Relaxed structures: Ta5Rh

In Ta5Rh, one Ta atom in 20 (site 2 of 3) was replaced by Mn, Nb or Sn. All runs used one cell of 24 atoms, in which the atoms and the lattice relaxed.

Ta5Rh (P4/mmm), relaxed in r2SCAN+rVV10:
{"group": "P4/mmm", "cell": {"a": 3.246, "c": 9.73}, "sites": [["Rh", "1d", 0.5, 0.5, 0.5], ["Ta", "1a", 0, 0, 0], ["Ta", "2g", 0, 0, 0.3393], ["Ta", "2h", 0.5, 0.5, 0.1705]]}

Ta5Rh (P4/mmm), relaxed in HSE06:
{"group": "P4/mmm", "cell": {"a": 3.249, "c": 9.797}, "sites": [["Rh", "1d", 0.5, 0.5, 0.5], ["Ta", "1a", 0, 0, 0], ["Ta", "2g", 0, 0, 0.3389], ["Ta", "2h", 0.5, 0.5, 0.1705]]}

Mn substituting for Ta (site 2 of 3) in Ta5Rh (P4/mmm), 1 in 20, spin-polarized, relaxed in r2SCAN:
{"group": "I4mm", "cell": {"a": 6.491, "c": 19.5}, "sites": [["Mn", "2a", 0, 0, 0.1677], ["Rh", "8c", 0.2439, 0.2439, 0.2504], ["Ta", "2a", 0, 0, 0.3282], ["Ta", "2a", 0, 0, 0.499], ["Ta", "2a", 0, 0, 0.6701], ["Ta", "2a", 0, 0, 0.8272], ["Ta", "2a", 0, 0, 0.9994], ["Ta", "4b", 0, 0.5, 0.0011], ["Ta", "4b", 0, 0.5, 0.1709], ["Ta", "4b", 0, 0.5, 0.33], ["Ta", "8c", 0.2497, 0.2497, 0.4151], ["Ta", "8c", 0.25, 0.25, 0.0856]]}

Mn substituting for Ta (site 2 of 3) in Ta5Rh (P4/mmm), 1 in 20, spin-polarized, relaxed in PBEsol:
{"group": "I4mm", "cell": {"a": 6.46, "c": 19.223}, "sites": [["Mn", "2a", 0, 0, 0.1603], ["Rh", "8c", 0.2348, 0.2348, 0.2495], ["Ta", "2a", 0, 0, 0.3302], ["Ta", "2a", 0, 0, 0.5007], ["Ta", "2a", 0, 0, 0.6731], ["Ta", "2a", 0, 0, 0.8258], ["Ta", "2a", 0, 0, 0.9991], ["Ta", "4b", 0, 0.5, 0.0015], ["Ta", "4b", 0, 0.5, 0.1715], ["Ta", "4b", 0, 0.5, 0.3296], ["Ta", "8c", 0.2478, 0.2478, 0.0868], ["Ta", "8c", 0.2499, 0.2499, 0.4152]]}

Mn substituting for Ta (site 2 of 3) in Ta5Rh (P4/mmm), 1 in 20, spin-polarized, relaxed in r2SCAN+rVV10:
{"group": "I4mm", "cell": {"a": 6.473, "c": 19.426}, "sites": [["Mn", "2a", 0, 0, 0.1674], ["Rh", "8c", 0.2432, 0.2432, 0.2503], ["Ta", "2a", 0, 0, 0.3282], ["Ta", "2a", 0, 0, 0.4991], ["Ta", "2a", 0, 0, 0.6704], ["Ta", "2a", 0, 0, 0.8271], ["Ta", "2a", 0, 0, 0.9994], ["Ta", "4b", 0, 0.5, 0.0011], ["Ta", "4b", 0, 0.5, 0.171], ["Ta", "4b", 0, 0.5, 0.33], ["Ta", "8c", 0.2497, 0.2497, 0.4151], ["Ta", "8c", 0.2498, 0.2498, 0.0857]]}

Mn substituting for Ta (site 2 of 3) in Ta5Rh (P4/mmm), 1 in 20, spin-polarized, relaxed in HSE06:
{"group": "I4mm", "cell": {"a": 6.478, "c": 19.639}, "sites": [["Mn", "2a", 0, 0, 0.1706], ["Rh", "8c", 0.2467, 0.2467, 0.2509], ["Ta", "2a", 0, 0, 0.328], ["Ta", "2a", 0, 0, 0.4985], ["Ta", "2a", 0, 0, 0.6691], ["Ta", "2a", 0, 0, 0.8273], ["Ta", "2a", 0, 0, 0.9989], ["Ta", "4b", 0, 0.5, 0.0007], ["Ta", "4b", 0, 0.5, 0.1707], ["Ta", "4b", 0, 0.5, 0.3301], ["Ta", "8c", 0.2496, 0.2496, 0.4151], ["Ta", "8c", 0.2496, 0.2496, 0.5851]]}

Nb substituting for Ta (site 2 of 3) in Ta5Rh (P4/mmm), 1 in 20, relaxed in r2SCAN:
{"group": "I4mm", "cell": {"a": 6.513, "c": 19.521}, "sites": [["Nb", "2a", 0, 0, 0.1691], ["Rh", "8c", 0.2474, 0.2474, 0.7502], ["Ta", "2a", 0, 0, 0.3298], ["Ta", "2a", 0, 0, 0.5002], ["Ta", "2a", 0, 0, 0.6693], ["Ta", "2a", 0, 0, 0.8308], ["Ta", "2a", 0, 0, 0.9997], ["Ta", "4b", 0, 0.5, 0.0001], ["Ta", "4b", 0, 0.5, 0.1697], ["Ta", "4b", 0, 0.5, 0.3304], ["Ta", "8c", 0.2499, 0.2499, 0.0853], ["Ta", "8c", 0.2499, 0.2499, 0.4147]]}

Nb substituting for Ta (site 2 of 3) in Ta5Rh (P4/mmm), 1 in 20, relaxed in PBEsol:
{"group": "I4mm", "cell": {"a": 6.484, "c": 19.337}, "sites": [["Nb", "2a", 0, 0, 0.1694], ["Rh", "8c", 0.2472, 0.2472, 0.7501], ["Ta", "2a", 0, 0, 0.3295], ["Ta", "2a", 0, 0, 0.5002], ["Ta", "2a", 0, 0, 0.6693], ["Ta", "2a", 0, 0, 0.8308], ["Ta", "2a", 0, 0, 0.9998], ["Ta", "4b", 0, 0.5, 0.0001], ["Ta", "4b", 0, 0.5, 0.1699], ["Ta", "4b", 0, 0.5, 0.3303], ["Ta", "8c", 0.2498, 0.2498, 0.0853], ["Ta", "8c", 0.2498, 0.2498, 0.4147]]}

Nb substituting for Ta (site 2 of 3) in Ta5Rh (P4/mmm), 1 in 20, relaxed in r2SCAN+rVV10:
{"group": "I4mm", "cell": {"a": 6.496, "c": 19.451}, "sites": [["Nb", "2a", 0, 0, 0.1694], ["Rh", "8c", 0.2469, 0.2469, 0.7501], ["Ta", "2a", 0, 0, 0.3296], ["Ta", "2a", 0, 0, 0.5002], ["Ta", "2a", 0, 0, 0.6692], ["Ta", "2a", 0, 0, 0.8308], ["Ta", "2a", 0, 0, 0.9997], ["Ta", "4b", 0, 0.5, 0.0001], ["Ta", "4b", 0, 0.5, 0.1698], ["Ta", "4b", 0, 0.5, 0.3303], ["Ta", "8c", 0.2498, 0.2498, 0.4147], ["Ta", "8c", 0.2499, 0.2499, 0.0853]]}

Nb substituting for Ta (site 2 of 3) in Ta5Rh (P4/mmm), 1 in 20, relaxed in HSE06:
{"group": "I4mm", "cell": {"a": 6.499, "c": 19.576}, "sites": [["Nb", "2a", 0, 0, 0.1687], ["Rh", "8c", 0.2476, 0.2476, 0.7501], ["Ta", "2a", 0, 0, 0.3298], ["Ta", "2a", 0, 0, 0.5004], ["Ta", "2a", 0, 0, 0.6692], ["Ta", "2a", 0, 0, 0.8309], ["Ta", "2a", 0, 0, 0.9997], ["Ta", "4b", 0, 0.5, 0.0002], ["Ta", "4b", 0, 0.5, 0.1696], ["Ta", "4b", 0, 0.5, 0.3306], ["Ta", "8c", 0.2497, 0.2497, 0.0854], ["Ta", "8c", 0.2499, 0.2499, 0.4147]]}

Sn substituting for Ta (site 2 of 3) in Ta5Rh (P4/mmm), 1 in 20, relaxed in r2SCAN:
{"group": "I4mm", "cell": {"a": 6.529, "c": 19.518}, "sites": [["Rh", "8c", 0.2471, 0.2471, 0.2517], ["Sn", "2a", 0, 0, 0.1686], ["Ta", "2a", 0, 0, 0.3299], ["Ta", "2a", 0, 0, 0.4971], ["Ta", "2a", 0, 0, 0.669], ["Ta", "2a", 0, 0, 0.8265], ["Ta", "2a", 0, 0, 0.9997], ["Ta", "4b", 0, 0.5, 0.0004], ["Ta", "4b", 0, 0.5, 0.1705], ["Ta", "4b", 0, 0.5, 0.3304], ["Ta", "8c", 0.2457, 0.2457, 0.5846], ["Ta", "8c", 0.2499, 0.2499, 0.9153]]}

Sn substituting for Ta (site 2 of 3) in Ta5Rh (P4/mmm), 1 in 20, relaxed in PBEsol:
{"group": "I4mm", "cell": {"a": 6.498, "c": 19.342}, "sites": [["Rh", "8c", 0.2469, 0.2469, 0.2516], ["Sn", "2a", 0, 0, 0.1688], ["Ta", "2a", 0, 0, 0.3301], ["Ta", "2a", 0, 0, 0.4971], ["Ta", "2a", 0, 0, 0.6693], ["Ta", "2a", 0, 0, 0.8266], ["Ta", "2a", 0, 0, 0.9995], ["Ta", "4b", 0, 0.5, 0.0004], ["Ta", "4b", 0, 0.5, 0.1706], ["Ta", "4b", 0, 0.5, 0.3303], ["Ta", "8c", 0.2459, 0.2459, 0.5846], ["Ta", "8c", 0.25, 0.25, 0.4153]]}

Sn substituting for Ta (site 2 of 3) in Ta5Rh (P4/mmm), 1 in 20, relaxed in r2SCAN+rVV10:
{"group": "I4mm", "cell": {"a": 6.51, "c": 19.451}, "sites": [["Rh", "8c", 0.2469, 0.2469, 0.2516], ["Sn", "2a", 0, 0, 0.1686], ["Ta", "2a", 0, 0, 0.33], ["Ta", "2a", 0, 0, 0.4971], ["Ta", "2a", 0, 0, 0.6691], ["Ta", "2a", 0, 0, 0.8265], ["Ta", "2a", 0, 0, 0.9997], ["Ta", "4b", 0, 0.5, 0.0004], ["Ta", "4b", 0, 0.5, 0.1706], ["Ta", "4b", 0, 0.5, 0.3303], ["Ta", "8c", 0.2458, 0.2458, 0.5846], ["Ta", "8c", 0.2499, 0.2499, 0.9153]]}

Sn substituting for Ta (site 2 of 3) in Ta5Rh (P4/mmm), 1 in 20, relaxed in HSE06:
{"group": "I4mm", "cell": {"a": 6.519, "c": 19.559}, "sites": [["Rh", "8c", 0.2449, 0.2449, 0.2516], ["Sn", "2a", 0, 0, 0.1681], ["Ta", "2a", 0, 0, 0.3302], ["Ta", "2a", 0, 0, 0.4973], ["Ta", "2a", 0, 0, 0.6691], ["Ta", "2a", 0, 0, 0.8257], ["Ta", "2a", 0, 0, 0.9998], ["Ta", "4b", 0, 0.5, 0.0006], ["Ta", "4b", 0, 0.5, 0.1709], ["Ta", "4b", 0, 0.5, 0.3301], ["Ta", "8c", 0.2456, 0.2456, 0.5846], ["Ta", "8c", 0.2497, 0.2497, 0.9154]]}
